Relaxed structures: TaNb5As2P4

Biaxial strain was applied to TaNb5As2P4 in the (001) plane. Positive strain is tensile. Indices refer to the conventional cell of the ordered crystal (Imm2). On the tetragonal axes of the simpler crystal in which Nb and Ta aren't told apart, (001) is of the type {001}. The atoms and the rest of the lattice relaxed, so that the only stress is the imposed one.

TaNb5As2P4 (Imm2), relaxed in r2SCAN:
{"group": "Imm2", "cell": {"a": 3.373, "b": 3.376, "c": 34.712}, "sites": [["As", "2a", 0, 0, 0.5559], ["As", "2b", 0, 0.5, 0.3056], ["Nb", "2a", 0, 0, 0.0857], ["Nb", "2a", 0, 0, 0.4166], ["Nb", "2a", 0, 0, 0.7479], ["Nb", "2b", 0, 0.5, 0.4981], ["Nb", "2b", 0, 0.5, 0.8352], ["P", "2a", 0, 0, 0.2214], ["P", "2a", 0, 0, 0.8897], ["P", "2b", 0, 0.5, 0.6401], ["P", "2b", 0, 0.5, 0.9716], ["Ta", "2b", 0, 0.5, 0.1668]]}

TaNb5As2P4 (Imm2), relaxed in r2SCAN+SOC:
{"group": "Imm2", "cell": {"a": 3.373, "b": 3.375, "c": 34.707}, "sites": [["As", "2a", 0, 0, 0.3056], ["As", "2b", 0, 0.5, 0.5559], ["Nb", "2a", 0, 0, 0.4981], ["Nb", "2a", 0, 0, 0.8353], ["Nb", "2b", 0, 0.5, 0.0856], ["Nb", "2b", 0, 0.5, 0.4166], ["Nb", "2b", 0, 0.5, 0.7479], ["P", "2a", 0, 0, 0.6401], ["P", "2a", 0, 0, 0.9716], ["P", "2b", 0, 0.5, 0.2214], ["P", "2b", 0, 0.5, 0.8897], ["Ta", "2a", 0, 0, 0.1668]]}

TaNb5As2P4 (Imm2), -1% biaxial strain in the (001) plane, relaxed in r2SCAN:
{"group": "Imm2", "cell": {"a": 3.339, "b": 3.342, "c": 35.027}, "sites": [["As", "2a", 0, 0, 0.5557], ["As", "2b", 0, 0.5, 0.3055], ["Nb", "2a", 0, 0, 0.0858], ["Nb", "2a", 0, 0, 0.4167], ["Nb", "2a", 0, 0, 0.748], ["Nb", "2b", 0, 0.5, 0.4982], ["Nb", "2b", 0, 0.5, 0.8355], ["P", "2a", 0, 0, 0.2213], ["P", "2a", 0, 0, 0.8896], ["P", "2b", 0, 0.5, 0.64], ["P", "2b", 0, 0.5, 0.9715], ["Ta", "2b", 0, 0.5, 0.167]]}

TaNb5As2P4 (Imm2), -1% biaxial strain in the (001) plane, relaxed in PBEsol:
{"group": "Imm2", "cell": {"a": 3.321, "b": 3.324, "c": 34.589}, "sites": [["As", "2a", 0, 0, 0.5556], ["As", "2b", 0, 0.5, 0.3056], ["Nb", "2a", 0, 0, 0.0856], ["Nb", "2a", 0, 0, 0.4167], ["Nb", "2a", 0, 0, 0.748], ["Nb", "2b", 0, 0.5, 0.4981], ["Nb", "2b", 0, 0.5, 0.8355], ["P", "2a", 0, 0, 0.2215], ["P", "2a", 0, 0, 0.8898], ["P", "2b", 0, 0.5, 0.6399], ["P", "2b", 0, 0.5, 0.9715], ["Ta", "2b", 0, 0.5, 0.1669]]}

TaNb5As2P4 (Imm2), -2% biaxial strain in the (001) plane, relaxed in r2SCAN:
{"group": "Imm2", "cell": {"a": 3.305, "b": 3.308, "c": 35.394}, "sites": [["As", "2a", 0, 0, 0.5554], ["As", "2b", 0, 0.5, 0.3053], ["Nb", "2a", 0, 0, 0.0859], ["Nb", "2a", 0, 0, 0.4169], ["Nb", "2a", 0, 0, 0.7482], ["Nb", "2b", 0, 0.5, 0.4984], ["Nb", "2b", 0, 0.5, 0.8357], ["P", "2a", 0, 0, 0.2212], ["P", "2a", 0, 0, 0.8895], ["P", "2b", 0, 0.5, 0.6399], ["P", "2b", 0, 0.5, 0.9713], ["Ta", "2b", 0, 0.5, 0.1672]]}

TaNb5As2P4 (Imm2), -2% biaxial strain in the (001) plane, relaxed in PBEsol:
{"group": "Imm2", "cell": {"a": 3.287, "b": 3.29, "c": 34.94}, "sites": [["As", "2a", 0, 0, 0.3054], ["As", "2b", 0, 0.5, 0.5554], ["Nb", "2a", 0, 0, 0.4982], ["Nb", "2a", 0, 0, 0.8357], ["Nb", "2b", 0, 0.5, 0.0858], ["Nb", "2b", 0, 0.5, 0.4168], ["Nb", "2b", 0, 0.5, 0.7482], ["P", "2a", 0, 0, 0.6398], ["P", "2a", 0, 0, 0.9713], ["P", "2b", 0, 0.5, 0.2214], ["P", "2b", 0, 0.5, 0.8897], ["Ta", "2a", 0, 0, 0.1671]]}

TaNb5As2P4 (Imm2), -3% biaxial strain in the (001) plane, relaxed in r2SCAN:
{"group": "Imm2", "cell": {"a": 3.272, "b": 3.274, "c": 35.818}, "sites": [["As", "2a", 0, 0, 0.5552], ["As", "2b", 0, 0.5, 0.305], ["Nb", "2a", 0, 0, 0.0861], ["Nb", "2a", 0, 0, 0.4171], ["Nb", "2a", 0, 0, 0.7484], ["Nb", "2b", 0, 0.5, 0.4986], ["Nb", "2b", 0, 0.5, 0.8358], ["P", "2a", 0, 0, 0.221], ["P", "2a", 0, 0, 0.8894], ["P", "2b", 0, 0.5, 0.6397], ["P", "2b", 0, 0.5, 0.9711], ["Ta", "2b", 0, 0.5, 0.1673]]}

TaNb5As2P4 (Imm2), -3% biaxial strain in the (001) plane, relaxed in PBEsol:
{"group": "Imm2", "cell": {"a": 3.254, "b": 3.257, "c": 35.382}, "sites": [["As", "2a", 0, 0, 0.5551], ["As", "2b", 0, 0.5, 0.3051], ["Nb", "2a", 0, 0, 0.086], ["Nb", "2a", 0, 0, 0.4171], ["Nb", "2a", 0, 0, 0.7484], ["Nb", "2b", 0, 0.5, 0.4985], ["Nb", "2b", 0, 0.5, 0.8359], ["P", "2a", 0, 0, 0.2212], ["P", "2a", 0, 0, 0.8895], ["P", "2b", 0, 0.5, 0.6396], ["P", "2b", 0, 0.5, 0.9711], ["Ta", "2b", 0, 0.5, 0.1673]]}

TaNb5As2P4 (Imm2), -3% biaxial strain in the (001) plane, relaxed in r2SCAN+SOC:
{"group": "Imm2", "cell": {"a": 3.272, "b": 3.274, "c": 35.804}, "sites": [["As", "2a", 0, 0, 0.5552], ["As", "2b", 0, 0.5, 0.305], ["Nb", "2a", 0, 0, 0.0861], ["Nb", "2a", 0, 0, 0.4171], ["Nb", "2a", 0, 0, 0.7483], ["Nb", "2b", 0, 0.5, 0.4986], ["Nb", "2b", 0, 0.5, 0.8358], ["P", "2a", 0, 0, 0.221], ["P", "2a", 0, 0, 0.8894], ["P", "2b", 0, 0.5, 0.6397], ["P", "2b", 0, 0.5, 0.9711], ["Ta", "2b", 0, 0.5, 0.1673]]}

TaNb5As2P4 (Imm2), -3% biaxial strain in the (001) plane, other dimensions held, relaxed in r2SCAN:
{"group": "Imm2", "cell": {"a": 3.272, "b": 3.274, "c": 34.713}, "sites": [["As", "2a", 0, 0, 0.5554], ["As", "2b", 0, 0.5, 0.3053], ["Nb", "2a", 0, 0, 0.0858], ["Nb", "2a", 0, 0, 0.4168], ["Nb", "2a", 0, 0, 0.7482], ["Nb", "2b", 0, 0.5, 0.4983], ["Nb", "2b", 0, 0.5, 0.8356], ["P", "2a", 0, 0, 0.2213], ["P", "2a", 0, 0, 0.8896], ["P", "2b", 0, 0.5, 0.6398], ["P", "2b", 0, 0.5, 0.9714], ["Ta", "2b", 0, 0.5, 0.1671]]}

TaNb5As2P4 (Imm2), -3% biaxial strain in the (001) plane, other dimensions held, relaxed in PBEsol:
{"group": "Imm2", "cell": {"a": 3.254, "b": 3.257, "c": 34.241}, "sites": [["As", "2a", 0, 0, 0.3054], ["As", "2b", 0, 0.5, 0.5554], ["Nb", "2a", 0, 0, 0.4982], ["Nb", "2a", 0, 0, 0.8356], ["Nb", "2b", 0, 0.5, 0.0857], ["Nb", "2b", 0, 0.5, 0.4168], ["Nb", "2b", 0, 0.5, 0.7482], ["P", "2a", 0, 0, 0.6398], ["P", "2a", 0, 0, 0.9714], ["P", "2b", 0, 0.5, 0.2215], ["P", "2b", 0, 0.5, 0.8898], ["Ta", "2a", 0, 0, 0.167]]}
